Relaxed structures: CaHfO3

Films of CaHfO3 were cut with (0001) or (10-11) faces. Each has the bulk's composition, and bare surfaces. Indices refer to the conventional cell of the ordered crystal (R-3). The in-plane lattice was held at the bulk's, and all atoms relaxed.

CaHfO3 (R-3), relaxed in HSE06:
{"group": "R-3", "cell": {"a": 5.543, "c": 15.27}, "sites": [["Ca", "6c", 0, 0, 0.1382], ["Hf", "6c", 0, 0, 0.3489], ["O", "18f", 0.0205, 0.6295, 0.9239]]}

CaHfO3 (R-3), relaxed in PBEsol:
{"group": "R-3", "cell": {"a": 5.523, "c": 15.127}, "sites": [["Ca", "6c", 0, 0, 0.138], ["Hf", "6c", 0, 0, 0.3497], ["O", "18f", 0.0212, 0.6296, 0.923]]}

CaHfO3 (R-3), relaxed in r2SCAN+D3(BJ):
{"group": "R-3", "cell": {"a": 5.529, "c": 15.146}, "sites": [["Ca", "6c", 0, 0, 0.138], ["Hf", "6c", 0, 0, 0.3497], ["O", "18f", 0.0207, 0.6294, 0.9232]]}

The (0001) surface of CaHfO3 (R-3), 10.1 Å film, relaxed in HSE06:
20
Lattice="5.5432 0 0 -2.7716 4.8006 0 0 0 22.2178" pbc="T T F"
Ca 0 3.2 6.8
O 3.854 0.182 7.392
O 1.002 1.371 7.392
O 3.458 3.247 7.392
Hf 2.772 1.6 8.367
Hf 0 0 8.662
O 1.794 0.239 9.69
O 4.439 1.434 9.69
O 2.082 3.127 9.69
Ca 0 3.2 10.686
Ca 2.772 1.6 11.532
O 0.69 1.673 12.528
O -1.667 3.367 12.528
O 0.978 4.561 12.528
Hf 0 0 13.555
Hf 0 3.2 13.85
O -0.687 1.554 14.826
O 1.769 3.429 14.826
O -1.083 4.618 14.826
Ca 2.772 1.6 15.418

The (0001) surface of CaHfO3 (R-3), 10.1 Å film, relaxed in PBEsol:
20
Lattice="5.5228 0 0 -2.7614 4.7829 0 0 0 22.2178" pbc="T T F"
Ca 0 3.189 6.847
O 3.847 0.183 7.409
O 0.997 1.36 7.409
O 3.44 3.24 7.409
Hf 2.761 1.594 8.379
Hf 0 0 8.694
O 1.789 0.24 9.715
O 4.421 1.43 9.715
O 2.074 3.114 9.715
Ca 0 3.189 10.694
Ca 2.761 1.594 11.524
O 0.687 1.669 12.503
O -1.659 3.353 12.503
O 0.972 4.543 12.503
Hf 0 0 13.523
Hf 0 3.189 13.839
O -0.679 1.543 14.808
O 1.765 3.423 14.808
O -1.085 4.599 14.808
Ca 2.761 1.594 15.37

The (0001) surface of CaHfO3 (R-3), 10.1 Å film, relaxed in r2SCAN:
20
Lattice="5.5412 0 0 -2.7706 4.7988 0 0 0 22.2178" pbc="T T F"
Ca 0 3.199 6.803
O 3.856 0.185 7.396
O 1.003 1.367 7.396
O 3.453 3.247 7.396
Hf 2.771 1.6 8.368
Hf 0 0 8.678
O 1.792 0.241 9.701
O 4.437 1.431 9.701
O 2.083 3.126 9.701
Ca 0 3.199 10.691
Ca 2.771 1.6 11.527
O 0.687 1.672 12.517
O -1.666 3.367 12.517
O 0.979 4.558 12.517
Hf 0 0 13.54
Hf 0 3.199 13.849
O -0.682 1.552 14.822
O 1.768 3.432 14.822
O -1.086 4.614 14.822
Ca 2.771 1.6 15.415

The (0001) surface of CaHfO3 (R-3), 10.1 Å film, relaxed in r2SCAN+D3(BJ):
20
Lattice="5.529 0 0 -2.7645 4.7883 0 0 0 22.2178" pbc="T T F"
Ca 0 3.192 6.807
O 3.849 0.185 7.402
O 1 1.363 7.402
O 3.445 3.241 7.402
Hf 2.765 1.596 8.375
Hf 0 0 8.687
O 1.788 0.241 9.709
O 4.426 1.428 9.709
O 2.079 3.119 9.709
Ca 0 3.192 10.692
Ca 2.765 1.596 11.525
O 0.685 1.669 12.509
O -1.662 3.36 12.509
O 0.976 4.547 12.509
Hf 0 0 13.531
Hf 0 3.192 13.843
O -0.68 1.548 14.816
O 1.765 3.425 14.816
O -1.084 4.604 14.816
Ca 2.765 1.596 15.411

The (10-11) surface of CaHfO3 (R-3), 9.1 Å film, relaxed in HSE06:
20
Lattice="5.5432 0 0 -2.7716 5.3356 0 0 0 21.612" pbc="T T F"
O 3.41 0.786 6.54
Ca -0.231 1.838 6.897
O 1.316 3.516 7.785
Hf -0.025 5.079 7.98
O 0.809 0.434 8.274
O -1.17 3.232 8.476
Hf 2.668 4.04 9.174
O 3.837 0.206 9.559
Ca 0.014 1.844 10.053
O 2.069 2.747 10.642
O -2.069 5.015 10.97
Ca 2.758 0.582 11.559
O -1.065 2.22 12.053
Hf 2.875 3.722 12.438
O 1.17 4.529 13.136
O 1.963 1.992 13.338
Hf 0.025 2.683 13.632
O -1.316 4.246 13.827
Ca 3.003 0.588 14.715
O -0.638 1.641 15.072

The (10-11) surface of CaHfO3 (R-3), 9.1 Å film, relaxed in PBEsol:
20
Lattice="5.5228 0 0 -2.7614 5.2885 0 0 0 21.612" pbc="T T F"
O 3.385 0.769 6.549
Ca -0.246 1.814 6.901
O 1.291 3.462 7.806
Hf -0.04 5.034 8.004
O 0.786 0.433 8.279
O -1.183 3.183 8.468
Hf 2.647 3.993 9.18
O 3.817 0.213 9.574
Ca 0.014 1.833 10.043
O 2.061 2.709 10.654
O -2.061 4.985 10.958
Ca 2.747 0.571 11.569
O -1.055 2.191 12.038
Hf 2.876 3.701 12.432
O 1.183 4.51 13.144
O 1.975 1.972 13.333
Hf 0.04 2.659 13.607
O -1.291 4.232 13.806
Ca 3.007 0.591 14.711
O -0.624 1.636 15.063

The (10-11) surface of CaHfO3 (R-3), 9.1 Å film, relaxed in r2SCAN:
20
Lattice="5.5412 0 0 -2.7706 5.3205 0 0 0 21.612" pbc="T T F"
O 3.396 0.781 6.543
Ca -0.232 1.832 6.885
O 1.307 3.494 7.79
Hf -0.035 5.065 7.99
O 0.798 0.432 8.272
O -1.181 3.211 8.471
Hf 2.661 4.02 9.174
O 3.829 0.208 9.565
Ca 0.013 1.841 10.043
O 2.068 2.733 10.646
O -2.068 5.007 10.966
Ca 2.758 0.578 11.569
O -1.058 2.211 12.047
Hf 2.88 3.72 12.438
O 1.181 4.529 13.141
O 1.973 1.987 13.34
Hf 0.035 2.675 13.622
O -1.307 4.246 13.822
Ca 3.002 0.587 14.727
O -0.625 1.638 15.069

The (10-11) surface of CaHfO3 (R-3), 9.1 Å film, relaxed in r2SCAN+D3(BJ):
20
Lattice="5.529 0 0 -2.7645 5.295 0 0 0 21.612" pbc="T T F"
O 3.383 0.785 6.54
Ca -0.226 1.827 6.881
O 1.306 3.477 7.788
Hf -0.036 5.046 7.991
O 0.794 0.436 8.275
O -1.177 3.194 8.471
Hf 2.654 4 9.176
O 3.819 0.209 9.568
Ca 0.012 1.837 10.043
O 2.062 2.717 10.648
O -2.062 4.986 10.964
Ca 2.753 0.571 11.569
O -1.055 2.199 12.044
Hf 2.875 3.703 12.436
O 1.177 4.509 13.141
O 1.971 1.972 13.337
Hf 0.036 2.657 13.621
O -1.306 4.226 13.824
Ca 2.991 0.581 14.731
O -0.618 1.622 15.072
